YMoO4Br (C2/m)

YMoO4Br was modelled from YMoO4Cl (C2/m) by replacing Cl by Br.

Structure relaxed by r2SCAN in the program VASP. Also run on that structure: the hybrid HSE06 (Quantum ESPRESSO) and LDA+U (VASP; U = 3.5 eV on Mo d). Relaxed separately: PBEsol (Quantum ESPRESSO).

Computing times, on virtual CPUs of a shared Intel Xeon server
Method | k-points | One run
r2SCAN (VASP) | 4×4×4 | not given
r2SCAN (GPAW) | 4×4×4 | not given
PBEsol (Quantum ESPRESSO) | 4×4×4 | 2.8 min on 8 CPUs
LDA+U (VASP) | 4×4×4 | not given
HSE06 (Quantum ESPRESSO) | 2×2×2 | 7.4 min on 16 CPUs
One run is the wall time to compute the 14-atom cell from scratch, at fixed geometry with those k-points, plus any analysis of its bands, orbitals and charges, which differs between methods.

The formation energy's elemental references include the Br2 molecule.

Band gap (eV): r2SCAN gives 1.95, HSE06 gives 2.62, PBEsol gives 1.60, LDA+U gives 1.70
Formation energy (eV/atom): r2SCAN gives −2.708, PBEsol gives −2.515
Volume per atom (Å³): r2SCAN gives 17.77, PBEsol gives 17.45
Harmonic-mean electron mass (m_e): r2SCAN gives 1.600, PBEsol gives 1.568, LDA+U gives 1.573

In r2SCAN the gap is indirect; the valence edge is mainly Br p; the conduction edge is mainly Mo d.

At 0 K, the machine-learned potential PET-OMat-S finds no imaginary vibration at the zone centre.

data_YMoO4Br
_symmetry_space_group_name_H-M 'C2/m'
_symmetry_Int_Tables_number 12
_cell_length_a 10.464
_cell_length_b 7.209
_cell_length_c 6.898
_cell_angle_alpha 90
_cell_angle_beta 107
_cell_angle_gamma 90
loop_
_atom_site_label
_atom_site_fract_x
_atom_site_fract_y
_atom_site_fract_z
O1 0.1969 0.31 0.1513
O2 0.4601 0 0.1982
O3 0.3005 0 0.4703
Br1 0.0115 0 0.7538
Y1 0.2308 0 0.1188
Mo1 0.6354 0 0.2657

Y has 2 Br at 2.87 to 2.92 and 6 O at 2.28 to 2.60 Å; Mo has 4 O at 1.75 to 1.79 Å.